Relaxed structures: Nb6CN2

In Nb6CN2, one N atom in 6 (site 2 of 2) was replaced by O, F or As. All runs used one cell of 27 atoms, in which the atoms and the lattice relaxed.

Nb6CN2 (P312), relaxed in r2SCAN (VASP):
{"group": "P312", "cell": {"a": 5.341, "c": 4.959}, "sites": [["C", "1d", "1/3", "2/3", 0.5], ["N", "1a", 0, 0, 0], ["N", "1f", "2/3", "1/3", 0.5], ["Nb", "6l", 0.3368, 0.0017, 0.7528]]}

O substituting for N (site 2 of 2) in Nb6CN2 (P312), 1 in 6, relaxed in r2SCAN (VASP):
{"group": "R32", "cell": {"a": 9.243, "c": 14.912}, "sites": [["C", "9e", 0, 0.3331, 0.5], ["N", "6c", 0, 0, 0.3331], ["N", "9e", 0, 0.6667, 0.5], ["Nb", "18f", 0.1063, 0.5536, 0.7495], ["Nb", "18f", 0.1092, 0.5555, 0.4156], ["Nb", "18f", 0.1095, 0.5558, 0.0822], ["O", "3a", 0, 0, 0]]}

O substituting for N (site 2 of 2) in Nb6CN2 (P312), 1 in 6, relaxed in PBEsol (VASP):
{"group": "R32", "cell": {"a": 9.172, "c": 14.818}, "sites": [["C", "9e", 0, 0.3331, 0.5], ["N", "6c", 0, 0, 0.3332], ["N", "9e", 0, 0.6667, 0.5], ["Nb", "18f", 0.1071, 0.5541, 0.7498], ["Nb", "18f", 0.1097, 0.5558, 0.4158], ["Nb", "18f", 0.1099, 0.5561, 0.0825], ["O", "3a", 0, 0, 0]]}

F substituting for N (site 2 of 2) in Nb6CN2 (P312), 1 in 6, relaxed in r2SCAN (VASP):
{"group": "R32", "cell": {"a": 9.275, "c": 14.982}, "sites": [["C", "9e", 0, 0.3324, 0.5], ["F", "3a", 0, 0, 0], ["N", "6c", 0, 0, 0.3323], ["N", "9e", 0, 0.667, 0.5], ["Nb", "18f", 0.0967, 0.5484, 0.7506], ["Nb", "18f", 0.1098, 0.5561, 0.0815], ["Nb", "18f", 0.11, 0.5557, 0.4163]]}

F substituting for N (site 2 of 2) in Nb6CN2 (P312), 1 in 6, relaxed in PBEsol (VASP):
{"group": "R32", "cell": {"a": 9.203, "c": 14.882}, "sites": [["C", "9e", 0, 0.3325, 0.5], ["F", "3a", 0, 0, 0], ["N", "6c", 0, 0, 0.3325], ["N", "9e", 0, 0.667, 0.5], ["Nb", "18f", 0.0978, 0.5491, 0.7508], ["Nb", "18f", 0.1101, 0.5563, 0.0818], ["Nb", "18f", 0.1103, 0.556, 0.4164]]}

As substituting for N (site 2 of 2) in Nb6CN2 (P312), 1 in 6, relaxed in r2SCAN (VASP):
{"group": "R32", "cell": {"a": 9.429, "c": 15.095}, "sites": [["As", "3a", 0, 0, 0], ["C", "9e", 0, 0.3326, 0.5], ["N", "6c", 0, 0, 0.3315], ["N", "9e", 0, 0.6681, 0.5], ["Nb", "18f", 0.085, 0.5445, 0.7543], ["Nb", "18f", 0.1098, 0.8894, 0.7506], ["Nb", "18f", 0.1111, 0.5555, 0.0804]]}

As substituting for N (site 2 of 2) in Nb6CN2 (P312), 1 in 6, relaxed in PBEsol (VASP):
{"group": "R32", "cell": {"a": 9.358, "c": 15.001}, "sites": [["As", "3a", 0, 0, 0], ["C", "9e", 0, 0.3321, 0.5], ["N", "6c", 0, 0, 0.3313], ["N", "9e", 0, 0.6686, 0.5], ["Nb", "18f", 0.0851, 0.5445, 0.7542], ["Nb", "18f", 0.1096, 0.8893, 0.751], ["Nb", "18f", 0.1107, 0.8889, 0.414]]}
